Relaxed structures: Cd2Zn2S3Te

One point defect at a time was put into Cd2Zn2S3Te: S vacancy (site 1 of 3); Cd vacancy (next to 4 S); Zn-on-Cd antisite (next to 3 S and 1 Te). The perfect cell has 32 atoms. Its lattice was held, and the atoms relaxed.

Cd2Zn2S3Te (Pm), relaxed in r2SCAN:
{"group": "Pm", "cell": {"a": 6.734, "b": 4.114, "c": 7.091, "beta": 90.67}, "sites": [["Cd", "1a", 0.9909, 0, 0.1584], ["Cd", "1b", 0.4871, 0.5, 0.3215], ["S", "1a", 0.1379, 0, 0.8209], ["S", "1a", 0.6113, 0, 0.1531], ["S", "1b", 0.1105, 0.5, 0.344], ["Te", "1b", 0.6427, 0.5, 0.6846], ["Zn", "1a", 0.4844, 0, 0.8492], ["Zn", "1b", 0.0352, 0.5, 0.6682]]}

A neutral S vacancy (site 1 of 3) in Cd2Zn2S3Te (Pm), 32-atom cell, relaxed in r2SCAN:
31
Lattice="-6.6925 0 -7.0517 6.7758 0 -7.1305 -6.7341 -8.2276 0.0394" pbc="T T T"
S -2.544 -4.104 -13.045
Cd -0.041 0 -13.012
Cd -3.21 -6.237 -11.856
S -5.815 -6.15 -11.757
Cd -3.474 -2.068 -11.836
Zn -6.543 -5.584 -9.68
Zn 0.192 -2.643 -9.719
Te -9.029 -6.171 -9.268
Te -2.295 -2.057 -9.307
Te -2.499 -6.314 -9.18
S 0.994 -4.284 -8.343
S -5.74 -3.944 -8.303
Zn -3.372 -4.114 -8.136
Zn -3.358 0 -8.032
Zn 2.762 0 -7.884
Cd 0.435 0 -6.547
S -2.586 -4.124 -5.954
Cd -0.029 -4.067 -5.951
S -2.312 0 -6.011
Cd -6.763 -4.16 -5.912
S 4.14 0 -5.928
Cd -3.252 -1.991 -4.765
Cd -3.516 -6.16 -4.745
S -5.857 -2.077 -4.666
S -6.036 -6.224 -4.6
S 0.698 -2.004 -4.639
Zn 0.149 -1.927 -2.351
Zn -6.585 -6.301 -2.312
Te -2.54 -1.914 -2.089
S 0.993 0 -1.206
Zn -3.414 -4.114 -1.045

A neutral S vacancy (site 1 of 3) in Cd2Zn2S3Te (Pm), 32-atom cell, relaxed in PBEsol:
31
Lattice="-6.6448 0 -6.9968 6.7157 0 -7.0638 -6.6802 -8.1578 0.0335" pbc="T T T"
S -2.525 -4.066 -12.935
Cd -0.058 0 -12.899
Cd -3.19 -6.18 -11.76
S -5.768 -6.109 -11.664
Cd -3.456 -2.048 -11.743
Zn -6.483 -5.568 -9.581
Zn 0.197 -2.59 -9.615
Te -8.969 -6.125 -9.203
Te -2.289 -2.033 -9.236
Te -2.491 -6.273 -9.104
S 0.978 -4.249 -8.261
S -5.702 -3.909 -8.228
Zn -3.352 -4.078 -8.072
Zn -3.348 0 -7.964
Zn 2.706 0 -7.83
Cd 0.405 0 -6.481
S -2.285 0 -5.961
Cd -6.707 -4.115 -5.855
S -2.561 -4.092 -5.905
Cd -0.027 -4.042 -5.888
S 4.091 0 -5.895
Cd -3.491 -6.11 -4.713
Cd -3.225 -1.978 -4.73
S -5.992 -6.179 -4.577
S -5.803 -2.049 -4.634
S 0.688 -1.979 -4.611
Zn -6.534 -6.242 -2.297
Zn 0.146 -1.916 -2.331
Te -2.526 -1.885 -2.074
S 0.974 0 -1.191
Zn -3.387 -4.079 -1.042

A neutral Cd vacancy (next to 4 S) in Cd2Zn2S3Te (Pm), 32-atom cell, relaxed in r2SCAN:
31
Lattice="-6.6925 0 -7.0517 6.7758 0 -7.1305 -6.7341 -8.2276 0.0394" pbc="T T T"
S -2.539 -4.103 -13.06
Cd 0.036 0 -13.054
Cd -3.383 -6.245 -11.949
Cd -3.51 -2.039 -11.898
S -5.921 -6.146 -11.74
Zn 0.377 -1.984 -9.465
Zn -6.357 -6.243 -9.426
Te -9.069 -6.195 -9.286
Te -2.33 -6.154 -9.332
Te -2.335 -2.033 -9.325
S 0.996 0 -8.417
S -5.767 -4.15 -8.307
S 0.967 -4.078 -8.347
Zn -3.466 -4.105 -8.087
Zn 3.238 0 -8.15
Zn -3.507 0 -7.995
S -2.581 -4.125 -5.969
S -2.464 0 -6.009
S 4.165 0 -6.038
Cd -6.722 -4.232 -5.854
Cd 0.012 -3.995 -5.894
Cd -3.425 -1.983 -4.858
Cd -3.551 -6.189 -4.807
S 0.721 -1.949 -4.65
S -6.013 -6.279 -4.611
S -5.963 -2.081 -4.649
Zn -6.409 -6.12 -2.372
Zn 0.325 -2.108 -2.411
Te -2.372 -2.074 -2.241
S 0.905 0 -1.281
Zn -3.507 -4.123 -0.996

A neutral Cd vacancy (next to 4 S) in Cd2Zn2S3Te (Pm), 32-atom cell, relaxed in PBEsol:
31
Lattice="-6.6448 0 -6.9968 6.7157 0 -7.0638 -6.6802 -8.1578 0.0335" pbc="T T T"
S -2.523 -4.067 -12.943
Cd 0.014 0 -12.943
Cd -3.361 -6.198 -11.854
Cd -3.5 -2.028 -11.792
S -5.876 -6.098 -11.651
Zn -6.309 -6.191 -9.35
Zn 0.371 -1.966 -9.384
Te -2.32 -6.104 -9.259
Te -2.321 -2.012 -9.251
Te -9.001 -6.146 -9.217
S 0.945 -4.044 -8.272
S 0.965 0 -8.317
S -5.735 -4.114 -8.239
Zn 3.202 0 -8.078
Zn -3.443 -4.067 -8.021
Zn -3.488 0 -7.924
S -2.413 0 -5.96
S 4.122 0 -5.973
S -2.558 -4.091 -5.912
Cd -6.668 -4.193 -5.805
Cd 0.012 -3.965 -5.838
Cd -3.535 -6.13 -4.762
Cd -3.397 -1.96 -4.823
S -5.984 -6.249 -4.596
S -5.912 -2.06 -4.621
S 0.696 -1.909 -4.63
Zn -6.358 -6.066 -2.36
Zn 0.322 -2.092 -2.394
Te -2.355 -2.054 -2.228
S 0.888 0 -1.269
Zn -3.478 -4.091 -0.991

A neutral Zn-on-Cd antisite (next to 3 S and 1 Te) in Cd2Zn2S3Te (Pm), 32-atom cell, relaxed in r2SCAN:
32
Lattice="-6.6925 0 -7.0517 6.7758 0 -7.1305 -6.7341 -8.2276 0.0394" pbc="T T T"
Cd -6.678 -8.207 -13.002
S -2.614 -4.239 -13.006
Zn -3.395 -6.171 -11.909
Cd -3.378 -2.07 -11.886
S -5.753 -6.171 -11.709
Te -2.413 -6.171 -9.458
Zn -6.392 -6.171 -9.418
Zn 0.288 -2.058 -9.442
Te -9.05 -6.171 -9.296
Te -2.363 -2.03 -9.291
S 0.968 -4.13 -8.372
S -5.758 -4.11 -8.31
S 0.976 -0.003 -8.349
Zn -3.413 -8.21 -8.161
Zn -3.413 -4.132 -8.161
Zn -10.163 -8.186 -8.069
S -2.553 -4.11 -6.007
Cd 0.014 -4.135 -5.951
S 4.181 -0.004 -6.046
Cd -6.813 -8.208 -5.92
S -9.39 -8.102 -5.875
Cd -6.813 -4.134 -5.92
Cd -3.418 -6.171 -4.807
Cd -3.42 -2.044 -4.795
S 0.763 -2.041 -4.66
S -5.95 -6.171 -4.622
S -5.971 -2.073 -4.62
Zn 0.247 -2.055 -2.351
Zn -6.527 -6.171 -2.332
Te -2.404 -2.083 -2.2
S -5.808 -8.212 -1.241
Zn -3.471 -4.156 -1.018

A neutral Zn-on-Cd antisite (next to 3 S and 1 Te) in Cd2Zn2S3Te (Pm), 32-atom cell, relaxed in PBEsol:
32
Lattice="-6.6448 0 -6.9968 6.7157 0 -7.0638 -6.6802 -8.1578 0.0335" pbc="T T T"
Cd -6.637 -8.138 -12.895
S -2.595 -4.199 -12.896
Zn -3.376 -6.118 -11.814
Cd -3.361 -2.053 -11.788
S -5.719 -6.118 -11.619
Te -2.402 -6.118 -9.382
Zn 0.28 -2.041 -9.359
Zn -6.348 -6.118 -9.342
Te -8.986 -6.118 -9.226
Te -2.352 -2.014 -9.218
S 0.948 -4.094 -8.296
S 0.955 -0.003 -8.274
S -5.726 -4.076 -8.241
Zn -3.397 -8.14 -8.093
Zn -3.397 -4.097 -8.093
Zn -10.091 -8.118 -8.007
S -2.535 -4.075 -5.955
S 4.146 -0.004 -5.988
Cd -6.76 -8.139 -5.873
Cd -6.76 -4.098 -5.873
Cd 0.007 -4.099 -5.898
S -9.311 -8.038 -5.832
Cd -3.394 -6.118 -4.769
Cd -3.396 -2.026 -4.758
S -5.904 -6.118 -4.59
S -5.924 -2.054 -4.59
S 0.756 -2.025 -4.624
Zn -6.475 -6.118 -2.314
Zn 0.245 -2.038 -2.329
Te -2.387 -2.065 -2.188
S -5.768 -8.143 -1.232
Zn -3.447 -4.118 -1.011
